Relaxed structures: Mg3Cd2Zn3O8

One point defect at a time was put into Mg3Cd2Zn3O8: Mg vacancy (site 1 of 3); Zn-on-Mg antisite (site 3 of 3); Zn vacancy (site 2 of 3). The perfect cell has 48 atoms. Its lattice was held, and the atoms relaxed.

Mg3Cd2Zn3O8 (P3m1), relaxed in r2SCAN:
{"group": "P3m1", "cell": {"a": 3.313, "c": 21.625}, "sites": [["Cd", "1a", 0, 0, 0.122], ["Cd", "1a", 0, 0, 0.6224], ["Mg", "1b", "1/3", "2/3", 0.4937], ["Mg", "1b", "1/3", "2/3", 0.7578], ["Mg", "1b", "1/3", "2/3", 0.9932], ["O", "1a", 0, 0, 0.0196], ["O", "1a", 0, 0, 0.2837], ["O", "1a", 0, 0, 0.5201], ["O", "1a", 0, 0, 0.7835], ["O", "1b", "1/3", "2/3", 0.1665], ["O", "1b", "1/3", "2/3", 0.4027], ["O", "1b", "1/3", "2/3", 0.6673], ["O", "1b", "1/3", "2/3", 0.9023], ["Zn", "1a", 0, 0, 0.3746], ["Zn", "1a", 0, 0, 0.8741], ["Zn", "1b", "1/3", "2/3", 0.2567]]}

Mg3Cd2Zn3O8 (P3m1), relaxed in PBEsol:
{"group": "P3m1", "cell": {"a": 3.313, "c": 21.582}, "sites": [["Cd", "1a", 0, 0, 0.1219], ["Cd", "1a", 0, 0, 0.6222], ["Mg", "1c", "2/3", "1/3", 0.494], ["Mg", "1c", "2/3", "1/3", 0.7578], ["Mg", "1c", "2/3", "1/3", 0.9937], ["O", "1a", 0, 0, 0.0199], ["O", "1a", 0, 0, 0.2835], ["O", "1a", 0, 0, 0.5202], ["O", "1a", 0, 0, 0.7836], ["O", "1c", "2/3", "1/3", 0.1663], ["O", "1c", "2/3", "1/3", 0.4025], ["O", "1c", "2/3", "1/3", 0.6668], ["O", "1c", "2/3", "1/3", 0.9022], ["Zn", "1a", 0, 0, 0.3745], ["Zn", "1a", 0, 0, 0.8742], ["Zn", "1c", "2/3", "1/3", 0.2566]]}

A neutral Mg vacancy (site 1 of 3) in Mg3Cd2Zn3O8 (P3m1), 48-atom cell, spin-polarized, relaxed in r2SCAN:
{"group": "P31m", "cell": {"a": 5.738, "c": 21.625}, "sites": [["Cd", "3c", 0, 0.3306, 0.1207], ["Cd", "3c", 0, 0.3312, 0.6227], ["Mg", "1a", 0, 0, 0.4942], ["Mg", "1a", 0, 0, 0.7594], ["Mg", "2b", "1/3", "2/3", 0.4945], ["Mg", "2b", "1/3", "2/3", 0.757], ["Mg", "2b", "1/3", "2/3", 0.9904], ["O", "1a", 0, 0, 0.1677], ["O", "1a", 0, 0, 0.4032], ["O", "1a", 0, 0, 0.6683], ["O", "1a", 0, 0, 0.8897], ["O", "2b", "1/3", "2/3", 0.168], ["O", "2b", "1/3", "2/3", 0.4034], ["O", "2b", "1/3", "2/3", 0.6664], ["O", "2b", "1/3", "2/3", 0.8993], ["O", "3c", 0, 0.333, 0.2848], ["O", "3c", 0, 0.333, 0.5203], ["O", "3c", 0, 0.3362, 0.7819], ["O", "3c", 0, 0.3913, 0.0253], ["Zn", "1a", 0, 0, 0.2577], ["Zn", "2b", "1/3", "2/3", 0.2571], ["Zn", "3c", 0, 0.3332, 0.8732], ["Zn", "3c", 0, 0.3335, 0.3757]]}

A neutral Mg vacancy (site 1 of 3) in Mg3Cd2Zn3O8 (P3m1), 48-atom cell, spin-polarized, relaxed in PBEsol:
{"group": "P31m", "cell": {"a": 5.738, "c": 21.582}, "sites": [["Cd", "3c", 0, 0.6696, 0.1206], ["Cd", "3c", 0, 0.6719, 0.6227], ["Mg", "1a", 0, 0, 0.4944], ["Mg", "1a", 0, 0, 0.7622], ["Mg", "2b", "1/3", "2/3", 0.4951], ["Mg", "2b", "1/3", "2/3", 0.7563], ["Mg", "2b", "1/3", "2/3", 0.9914], ["O", "1a", 0, 0, 0.1678], ["O", "1a", 0, 0, 0.4029], ["O", "1a", 0, 0, 0.6696], ["O", "1a", 0, 0, 0.8861], ["O", "2b", "1/3", "2/3", 0.1679], ["O", "2b", "1/3", "2/3", 0.4034], ["O", "2b", "1/3", "2/3", 0.665], ["O", "2b", "1/3", "2/3", 0.8995], ["O", "3c", 0, 0.6144, 0.0257], ["O", "3c", 0, 0.6608, 0.7815], ["O", "3c", 0, 0.6669, 0.2847], ["O", "3c", 0, 0.6674, 0.5206], ["Zn", "1a", 0, 0, 0.2579], ["Zn", "2b", "1/3", "2/3", 0.2571], ["Zn", "3c", 0, 0.6662, 0.873], ["Zn", "3c", 0, 0.6662, 0.3758]]}

A neutral Zn-on-Mg antisite (site 3 of 3) in Mg3Cd2Zn3O8 (P3m1), 48-atom cell, relaxed in r2SCAN:
{"group": "P31m", "cell": {"a": 5.738, "c": 21.625}, "sites": [["Cd", "3c", 0, 0.3323, 0.6225], ["Cd", "3c", 0, 0.3333, 0.122], ["Mg", "1a", 0, 0, 0.758], ["Mg", "1a", 0, 0, 0.9932], ["Mg", "2b", "1/3", "2/3", 0.4933], ["Mg", "2b", "1/3", "2/3", 0.7577], ["Mg", "2b", "1/3", "2/3", 0.9932], ["O", "1a", 0, 0, 0.1665], ["O", "1a", 0, 0, 0.4023], ["O", "1a", 0, 0, 0.6677], ["O", "1a", 0, 0, 0.9022], ["O", "2b", "1/3", "2/3", 0.1665], ["O", "2b", "1/3", "2/3", 0.4025], ["O", "2b", "1/3", "2/3", 0.6672], ["O", "2b", "1/3", "2/3", 0.9024], ["O", "3c", 0, 0.3333, 0.2837], ["O", "3c", 0, 0.3333, 0.0196], ["O", "3c", 0, 0.3336, 0.7836], ["O", "3c", 0, 0.3347, 0.5202], ["Zn", "1a", 0, 0, 0.2566], ["Zn", "1a", 0, 0, 0.4937], ["Zn", "2b", "1/3", "2/3", 0.2567], ["Zn", "3c", 0, 0.3335, 0.8741], ["Zn", "3c", 0, 0.3341, 0.3746]]}

A neutral Zn-on-Mg antisite (site 3 of 3) in Mg3Cd2Zn3O8 (P3m1), 48-atom cell, relaxed in PBEsol:
{"group": "P31m", "cell": {"a": 5.738, "c": 21.582}, "sites": [["Cd", "3c", 0, 0.6666, 0.122], ["Cd", "3c", 0, 0.6679, 0.6223], ["Mg", "1a", 0, 0, 0.7582], ["Mg", "1a", 0, 0, 0.9936], ["Mg", "2b", "1/3", "2/3", 0.4936], ["Mg", "2b", "1/3", "2/3", 0.7577], ["Mg", "2b", "1/3", "2/3", 0.9937], ["O", "1a", 0, 0, 0.1663], ["O", "1a", 0, 0, 0.4022], ["O", "1a", 0, 0, 0.6673], ["O", "1a", 0, 0, 0.9022], ["O", "2b", "1/3", "2/3", 0.1663], ["O", "2b", "1/3", "2/3", 0.4022], ["O", "2b", "1/3", "2/3", 0.6667], ["O", "2b", "1/3", "2/3", 0.9023], ["O", "3c", 0, 0.6664, 0.7837], ["O", "3c", 0, 0.6665, 0.5203], ["O", "3c", 0, 0.6667, 0.02], ["O", "3c", 0, 0.6668, 0.2835], ["Zn", "1a", 0, 0, 0.2565], ["Zn", "1a", 0, 0, 0.4939], ["Zn", "2b", "1/3", "2/3", 0.2566], ["Zn", "3c", 0, 0.6659, 0.3745], ["Zn", "3c", 0, 0.6664, 0.8742]]}

A neutral Zn vacancy (site 2 of 3) in Mg3Cd2Zn3O8 (P3m1), 48-atom cell, spin-polarized, relaxed in r2SCAN:
{"group": "P31m", "cell": {"a": 5.738, "c": 21.625}, "sites": [["Cd", "1a", 0, 0, 0.1235], ["Cd", "1a", 0, 0, 0.6199], ["Cd", "2b", "1/3", "2/3", 0.1206], ["Cd", "2b", "1/3", "2/3", 0.6244], ["Mg", "3c", 0, 0.6626, 0.494], ["Mg", "3c", 0, 0.6676, 0.9932], ["Mg", "3c", 0, 0.668, 0.7585], ["O", "1a", 0, 0, 0.0205], ["O", "1a", 0, 0, 0.2745], ["O", "1a", 0, 0, 0.5181], ["O", "1a", 0, 0, 0.7847], ["O", "2b", "1/3", "2/3", 0.0189], ["O", "2b", "1/3", "2/3", 0.281], ["O", "2b", "1/3", "2/3", 0.5239], ["O", "2b", "1/3", "2/3", 0.784], ["O", "3c", 0, 0.5896, 0.4059], ["O", "3c", 0, 0.6623, 0.1654], ["O", "3c", 0, 0.6666, 0.9025], ["O", "3c", 0, 0.6721, 0.6683], ["Zn", "1a", 0, 0, 0.8747], ["Zn", "2b", "1/3", "2/3", 0.3713], ["Zn", "2b", "1/3", "2/3", 0.8744], ["Zn", "3c", 0, 0.6722, 0.2562]]}

A neutral Zn vacancy (site 2 of 3) in Mg3Cd2Zn3O8 (P3m1), 48-atom cell, spin-polarized, relaxed in PBEsol:
{"group": "P31m", "cell": {"a": 5.738, "c": 21.582}, "sites": [["Cd", "1a", 0, 0, 0.1236], ["Cd", "1a", 0, 0, 0.6197], ["Cd", "2b", "1/3", "2/3", 0.1207], ["Cd", "2b", "1/3", "2/3", 0.6241], ["Mg", "3c", 0, 0.3322, 0.7586], ["Mg", "3c", 0, 0.3323, 0.9937], ["Mg", "3c", 0, 0.3371, 0.4942], ["O", "1a", 0, 0, 0.0209], ["O", "1a", 0, 0, 0.2741], ["O", "1a", 0, 0, 0.5185], ["O", "1a", 0, 0, 0.7847], ["O", "2b", "1/3", "2/3", 0.0193], ["O", "2b", "1/3", "2/3", 0.2807], ["O", "2b", "1/3", "2/3", 0.524], ["O", "2b", "1/3", "2/3", 0.7841], ["O", "3c", 0, 0.3281, 0.6678], ["O", "3c", 0, 0.3334, 0.9025], ["O", "3c", 0, 0.3377, 0.1652], ["O", "3c", 0, 0.4074, 0.4055], ["Zn", "1a", 0, 0, 0.8748], ["Zn", "2b", "1/3", "2/3", 0.3715], ["Zn", "2b", "1/3", "2/3", 0.8745], ["Zn", "3c", 0, 0.3278, 0.2563]]}
